Sn3Pb5O12 (P1)

Sn3Pb5O12 was modelled from Pb2O3 (P21/c) by replacing 37.5% of the Pb by Sn in an ordered pattern.

How was it computed?
r2SCAN: meta-GGA DFT (our DFT code), gave the structure
HSE06: hybrid DFT (our DFT code), at the r2SCAN geometry

Computing times, on virtual CPUs of a shared AMD EPYC server
Method | k-points | One run
r2SCAN (our DFT code) | 3×4×3 | 2.3 min on 1 CPU
mBEEF (VASP) | 3×4×3 | not given
r2SCAN+rVV10 (our DFT code) | 3×4×3 | 76 s on 1 CPU
HSE06 (our DFT code) | 2×2×2 | 78 s on 1 CPU
One run is the wall time to compute the 20-atom cell from scratch, at fixed geometry with those k-points, plus any analysis of its bands, orbitals and charges, which differs between methods.

Spin-orbit coupling is left out of the properties listed below, though the crystal holds Pb.

Where are the atoms?
The crystal is triclinic (P1). Its primitive cell in POSCAR format:
Sn3Pb5O12
1.0
7.5312 -0.056 -0.0084
-0.042 5.5449 0.0012
-3.0385 0.0239 7.1313
O Sn Pb
12 3 5
Direct
0.0503 0.5689 0.8424
0.9492 0.4137 0.1323
0.9446 0.0642 0.6478
0.0711 0.9267 0.3685
0.1891 0.0994 0.0428
0.8146 0.9303 0.9502
0.808 0.5999 0.4393
0.1837 0.4304 0.5489
0.3746 0.6428 0.2612
0.6466 0.3588 0.7362
0.6309 0.099 0.2451
0.3519 0.8699 0.7564
0.081 0.7479 0.6149
0.9199 0.2453 0.8773
0.6051 0.7331 0.168
0.9117 0.2522 0.3793
0.0842 0.7576 0.1126
0.3819 0.2417 0.3573
0.6068 0.7592 0.6617
0.395 0.2589 0.8579

What does the calculation predict?
Property | Method and value
Band gap (eV) | r2SCAN gives 1.12, HSE06 gives 1.69
Formation energy (eV/atom) | r2SCAN gives −1.347
Volume per atom (Å³) | r2SCAN gives 14.88

In r2SCAN the gap is indirect; the valence edge is mainly O p and Sn s; the conduction edge is mainly O p and Pb s.

What is known of its stability?
At 0 K, r2SCAN finds no imaginary vibration at the zone centre. Its r2SCAN energy of mixing from Pb2O3 and Sn2O3 in the P21/c structure is −74 meV/atom.